Computed properties of Li2MoS4 (Fd-3m)

This crystal was derived from Cu2MoO4 (Fd-3m) by replacing Cu by Li, then replacing O by S.

Quantum ESPRESSO relaxed the cell in PBEsol, with GBRV 1.5 ultrasoft PBEsol pseudopotentials, cutoffs of 50 Ry for the orbitals and 400 Ry for the density, and Gaussian smearing of 0.02 eV. That geometry also served for G0W0@HSE06 (VASP). A copy was also relaxed with the machine-learned potential PET-OMAD-S.

Computing times, on virtual CPUs of a shared AMD EPYC server
Method | k-points | One run
PBEsol (Quantum ESPRESSO) | 4×4×4 | 2.4 min on 4 CPUs
r2SCAN (VASP) | 4×4×4 | not given
B3PW91 (VASP) | 2×2×2 | not given
HSE06 (VASP) | 2×2×2 | not given
G0W0@HSE06 (VASP) | 2×2×2 | not given
evGW0@r2SCAN (VASP) | 2×2×2 | not given
PET-OMAD-S | n/a | under 1 s on 1 CPU
PBEsol+DMFT (w2dynamics) | 6×6×6 | not given
One run is the wall time to compute the 14-atom cell from scratch, at fixed geometry with those k-points, plus any analysis of its bands, orbitals and charges, which differs between methods. Semilocal runs correct the energies, forces and stresses of B3PW91 (VASP) and HSE06 (VASP) for a coarse k-mesh, and a single run's time leaves them out. DMFT's k-points and times are for primitive cells, which can have fewer atoms, and one run covers its bands and all the iterations of its loop.

The G0W0@HSE06 gap is rough, as its basis and k-mesh aren't fully converged. The formation energy's elemental references include the S8 molecule.

The crystal is cubic (Fd-3m). Its primitive cell in extended XYZ format, in Å:
14
Lattice="0 5.1467 5.1467 5.1467 0 5.1467 5.1467 5.1467 0" pbc="T T T"
S 9.03 9.03 9.03
S 3.836 3.836 3.836
S 3.836 6.457 6.457
S 9.03 6.41 6.41
S 6.41 6.41 9.03
S 6.457 6.457 3.836
S 6.457 3.836 6.457
S 6.41 9.03 6.41
Li 6.433 6.433 6.433
Li 6.433 3.86 3.86
Li 3.86 3.86 6.433
Li 3.86 6.433 3.86
Mo 0 0 0
Mo 2.573 2.573 2.573

Property | Method and value
Band gap (eV) | PBEsol gives 0.80, G0W0@HSE06 gives 2.12
Formation energy (eV/atom) | PBEsol gives −0.765
Volume per atom (Å³) | PBEsol gives 19.48, PET-OMAD-S gives 19.38
Bulk modulus (GPa) | PBEsol gives 36, PET-OMAD-S gives 41

In PBEsol the gap is direct; the valence edge is mainly S p; the conduction edge is mainly Mo d. The self-consistent evGW0@r2SCAN in the program VASP gives a band gap of 2.20 eV. Dynamical mean-field theory (PBEsol+DMFT in w2dynamics; U = 3.2 eV and J = 0.53 eV on Mo d; a static U of 3 eV on S p) describes the paramagnet at 600 K. Such results depend on U and J, and a gap is typically 0.6 eV off. The paramagnet is an insulator, whose states are 3% Mo d just below the gap and 58% just above. It has a gap of about 0.9 eV and no large unscreened d moment.

At 0 K, PBEsol in the program VASP finds no imaginary vibration at the zone centre.